Relaxed structures: Ga3B2NP4

In Ga3B2NP4, every P atom was replaced by As or Sb. Each began in the structure of Ga3B2NP4, and the atoms and the lattice relaxed within its symmetry.

Ga3B2NP4 (R3m), relaxed in SCAN+rVV10 (VASP) (doubtful: the result may have an error that comes from the set-up or the analysis):
{"group": "R3m", "cell": {"a": 3.446, "c": 42.969}, "sites": [["B", "3a", 0, 0, 0.8014], ["B", "3a", 0, 0, 0.9977], ["Ga", "3a", 0, 0, 0.2036], ["Ga", "3a", 0, 0, 0.3993], ["Ga", "3a", 0, 0, 0.5957], ["N", "3a", 0, 0, 0.5504], ["P", "3a", 0, 0, 0.1488], ["P", "3a", 0, 0, 0.3452], ["P", "3a", 0, 0, 0.7558], ["P", "3a", 0, 0, 0.9522]]}

Ga3B2NP4 (R3m), relaxed in HSE03 (our DFT code) (doubtful: the result may have an error that comes from the set-up or the analysis):
{"group": "R3m", "cell": {"a": 3.456, "c": 43.186}, "sites": [["B", "3a", 0, 0, 0.0024], ["B", "3a", 0, 0, 0.1985], ["Ga", "3a", 0, 0, 0.4046], ["Ga", "3a", 0, 0, 0.6007], ["Ga", "3a", 0, 0, 0.7964], ["N", "3a", 0, 0, 0.4496], ["P", "3a", 0, 0, 0.0478], ["P", "3a", 0, 0, 0.244], ["P", "3a", 0, 0, 0.6549], ["P", "3a", 0, 0, 0.8512]]}

Ga3B2NP4 (R3m), relaxed in LDA (CP2K) (doubtful: the result may have an error that comes from the set-up or the analysis):
{"group": "R3m", "cell": {"a": 3.425, "c": 42.783}, "sites": [["B", "3a", 0, 0, 0.0023], ["B", "3a", 0, 0, 0.1986], ["Ga", "3a", 0, 0, 0.4045], ["Ga", "3a", 0, 0, 0.6008], ["Ga", "3a", 0, 0, 0.7964], ["N", "3a", 0, 0, 0.4497], ["P", "3a", 0, 0, 0.0476], ["P", "3a", 0, 0, 0.244], ["P", "3a", 0, 0, 0.6549], ["P", "3a", 0, 0, 0.8513]]}

Ga3B2NAs4 (R3m), relaxed in SCAN+rVV10 (VASP) (doubtful: the result may have an error that comes from the set-up or the analysis):
{"group": "R3m", "cell": {"a": 3.579, "c": 44.687}, "sites": [["As", "3a", 0, 0, 0.15], ["As", "3a", 0, 0, 0.345], ["As", "3a", 0, 0, 0.7559], ["As", "3a", 0, 0, 0.951], ["B", "3a", 0, 0, 0.8021], ["B", "3a", 0, 0, 0.9971], ["Ga", "3a", 0, 0, 0.2052], ["Ga", "3a", 0, 0, 0.3991], ["Ga", "3a", 0, 0, 0.594], ["N", "3a", 0, 0, 0.5506]]}

Ga3B2NAs4 (R3m), relaxed in HSE03 (our DFT code) (doubtful: the result may have an error that comes from the set-up or the analysis):
{"group": "R3m", "cell": {"a": 3.591, "c": 44.813}, "sites": [["As", "3a", 0, 0, 0.049], ["As", "3a", 0, 0, 0.2439], ["As", "3a", 0, 0, 0.6551], ["As", "3a", 0, 0, 0.85], ["B", "3a", 0, 0, 0.003], ["B", "3a", 0, 0, 0.1977], ["Ga", "3a", 0, 0, 0.4061], ["Ga", "3a", 0, 0, 0.6007], ["Ga", "3a", 0, 0, 0.7949], ["N", "3a", 0, 0, 0.4495]]}

Ga3B2NAs4 (R3m), relaxed in LDA (CP2K) (doubtful: the result may have an error that comes from the set-up or the analysis):
{"group": "R3m", "cell": {"a": 3.554, "c": 44.452}, "sites": [["As", "3a", 0, 0, 0.0489], ["As", "3a", 0, 0, 0.2438], ["As", "3a", 0, 0, 0.6551], ["As", "3a", 0, 0, 0.85], ["B", "3a", 0, 0, 0.0029], ["B", "3a", 0, 0, 0.1977], ["Ga", "3a", 0, 0, 0.4063], ["Ga", "3a", 0, 0, 0.6008], ["Ga", "3a", 0, 0, 0.7949], ["N", "3a", 0, 0, 0.4496]]}

Ga3B2NSb4 (R3m), relaxed in r2SCAN (our DFT code) (doubtful: the result may have an error that comes from the set-up or the analysis):
{"group": "R3m", "cell": {"a": 3.858, "c": 48.365}, "sites": [["B", "3a", 0, 0, 0.8037], ["B", "3a", 0, 0, 0.9961], ["Ga", "3a", 0, 0, 0.2079], ["Ga", "3a", 0, 0, 0.3988], ["Ga", "3a", 0, 0, 0.5904], ["N", "3a", 0, 0, 0.5508], ["Sb", "3a", 0, 0, 0.1522], ["Sb", "3a", 0, 0, 0.3446], ["Sb", "3a", 0, 0, 0.7565], ["Sb", "3a", 0, 0, 0.9491]]}

Ga3B2NSb4 (R3m), relaxed in PBEsol (our DFT code) (doubtful: the result may have an error that comes from the set-up or the analysis):
{"group": "R3m", "cell": {"a": 3.822, "c": 48.462}, "sites": [["B", "3a", 0, 0, 0.804], ["B", "3a", 0, 0, 0.996], ["Ga", "3a", 0, 0, 0.2081], ["Ga", "3a", 0, 0, 0.3984], ["Ga", "3a", 0, 0, 0.5899], ["N", "3a", 0, 0, 0.5505], ["Sb", "3a", 0, 0, 0.1525], ["Sb", "3a", 0, 0, 0.3443], ["Sb", "3a", 0, 0, 0.7571], ["Sb", "3a", 0, 0, 0.9493]]}

Ga3B2NSb4 (R3m), relaxed in HSE06 (our DFT code) (doubtful: the result may have an error that comes from the set-up or the analysis):
{"group": "R3m", "cell": {"a": 3.846, "c": 48.3}, "sites": [["B", "3a", 0, 0, 0.0038], ["B", "3a", 0, 0, 0.1963], ["Ga", "3a", 0, 0, 0.4096], ["Ga", "3a", 0, 0, 0.6011], ["Ga", "3a", 0, 0, 0.7924], ["N", "3a", 0, 0, 0.4493], ["Sb", "3a", 0, 0, 0.0507], ["Sb", "3a", 0, 0, 0.2434], ["Sb", "3a", 0, 0, 0.6555], ["Sb", "3a", 0, 0, 0.848]]}

Ga3B2NAs4 (R3m), held on the lattice of Ga3B2NP4, relaxed in r2SCAN (our DFT code) (doubtful: the result may have an error that comes from the set-up or the analysis):
{"group": "R3m", "cell": {"a": 3.459, "c": 43.109}, "sites": [["As", "3a", 0, 0, 0.0489], ["As", "3a", 0, 0, 0.2436], ["As", "3a", 0, 0, 0.655], ["As", "3a", 0, 0, 0.8497], ["B", "3a", 0, 0, 0.0026], ["B", "3a", 0, 0, 0.1971], ["Ga", "3a", 0, 0, 0.4066], ["Ga", "3a", 0, 0, 0.6011], ["Ga", "3a", 0, 0, 0.795], ["N", "3a", 0, 0, 0.4505]]}

Ga3B2NAs4 (R3m), held on the lattice of Ga3B2NP4, relaxed in PBEsol (our DFT code) (doubtful: the result may have an error that comes from the set-up or the analysis):
{"group": "R3m", "cell": {"a": 3.443, "c": 43.077}, "sites": [["As", "3a", 0, 0, 0.0486], ["As", "3a", 0, 0, 0.2432], ["As", "3a", 0, 0, 0.6551], ["As", "3a", 0, 0, 0.8496], ["B", "3a", 0, 0, 0.0025], ["B", "3a", 0, 0, 0.1968], ["Ga", "3a", 0, 0, 0.407], ["Ga", "3a", 0, 0, 0.6014], ["Ga", "3a", 0, 0, 0.7949], ["N", "3a", 0, 0, 0.4508]]}

Ga3B2NAs4 (R3m), held on the lattice of Ga3B2NP4, relaxed in HSE06 (our DFT code) (doubtful: the result may have an error that comes from the set-up or the analysis):
{"group": "R3m", "cell": {"a": 3.454, "c": 43.153}, "sites": [["As", "3a", 0, 0, 0.0487], ["As", "3a", 0, 0, 0.2434], ["As", "3a", 0, 0, 0.6551], ["As", "3a", 0, 0, 0.8498], ["B", "3a", 0, 0, 0.0025], ["B", "3a", 0, 0, 0.1971], ["Ga", "3a", 0, 0, 0.4066], ["Ga", "3a", 0, 0, 0.6011], ["Ga", "3a", 0, 0, 0.7951], ["N", "3a", 0, 0, 0.4505]]}
